Relaxed structures: PdAg2

Films of PdAg2 with (100) faces were cut to different thicknesses. Each has the bulk's composition, and bare surfaces. Indices refer to the conventional cell of the ordered crystal (C2/m). On the cubic axes of the simpler crystal in which Pd and Ag aren't told apart, (100) is of the type {111}. The in-plane lattice was held at the bulk's, and all atoms relaxed.

PdAg2 (C2/m), relaxed in PBEsol (VASP):
{"group": "C2/m", "cell": {"a": 4.881, "b": 8.465, "c": 4.874, "beta": 109.49}, "sites": [["Ag", "2a", 0, 0, 0], ["Ag", "2d", 0, 0.5, 0.5], ["Ag", "4h", 0, 0.1683, 0.5], ["Pd", "4g", 0, 0.3335, 0]]}

The (100) surface of PdAg2 (C2/m), 4.6 Å film, relaxed in PBEsol (VASP):
12
Lattice="8.4648 0 0 0 4.8744 0 0 0 15.3019" pbc="T T F"
Ag 2.786 1.608 6.447
Ag 5.678 1.608 6.447
Ag 4.232 4.053 6.416
Ag 0 1.615 6.519
Pd 1.385 4.056 6.617
Pd 7.08 4.056 6.617
Pd 2.848 3.236 8.685
Pd 5.617 3.236 8.685
Ag 4.232 0.803 8.783
Ag 1.446 0.809 8.854
Ag 7.019 0.809 8.854
Ag 0 3.238 8.885

The (100) surface of PdAg2 (C2/m), 6.9 Å film, relaxed in PBEsol (VASP):
18
Lattice="8.4648 0 0 0 4.8744 0 0 0 17.6038" pbc="T T F"
Ag 0 1.613 6.438
Ag 2.797 1.626 6.475
Ag 5.667 1.626 6.475
Ag 4.232 4.05 6.504
Pd 1.401 4.058 6.576
Pd 7.064 4.058 6.576
Ag 1.419 0.799 8.802
Ag 4.232 0.799 8.802
Ag 7.046 0.799 8.802
Ag 0 3.236 8.802
Pd 2.833 3.236 8.802
Pd 5.632 3.236 8.802
Pd 1.401 2.415 11.028
Pd 7.064 2.415 11.028
Ag 4.232 2.423 11.1
Ag 2.797 4.846 11.129
Ag 5.667 4.846 11.129
Ag 0 4.859 11.166

The (100) surface of PdAg2 (C2/m), 9.2 Å film, relaxed in PBEsol (VASP):
24
Lattice="8.4648 0 0 0 4.8744 0 0 0 19.9057" pbc="T T F"
Ag 0 1.612 6.449
Ag 2.79 1.619 6.458
Ag 5.674 1.619 6.458
Ag 4.232 4.033 6.497
Pd 1.397 4.052 6.594
Pd 7.068 4.052 6.594
Ag 1.42 0.812 8.809
Ag 4.232 0.801 8.766
Ag 7.045 0.812 8.809
Ag 0 3.229 8.838
Pd 2.819 3.233 8.793
Pd 5.646 3.233 8.793
Pd 1.413 2.42 11.112
Ag 4.232 2.424 11.067
Pd 7.051 2.42 11.112
Ag 2.812 4.842 11.097
Ag 5.653 4.842 11.097
Ag 0 4.853 11.139
Pd 2.836 1.602 13.312
Pd 5.629 1.602 13.312
Ag 0 1.621 13.409
Ag 1.442 4.035 13.448
Ag 7.023 4.035 13.448
Ag 4.232 4.041 13.457
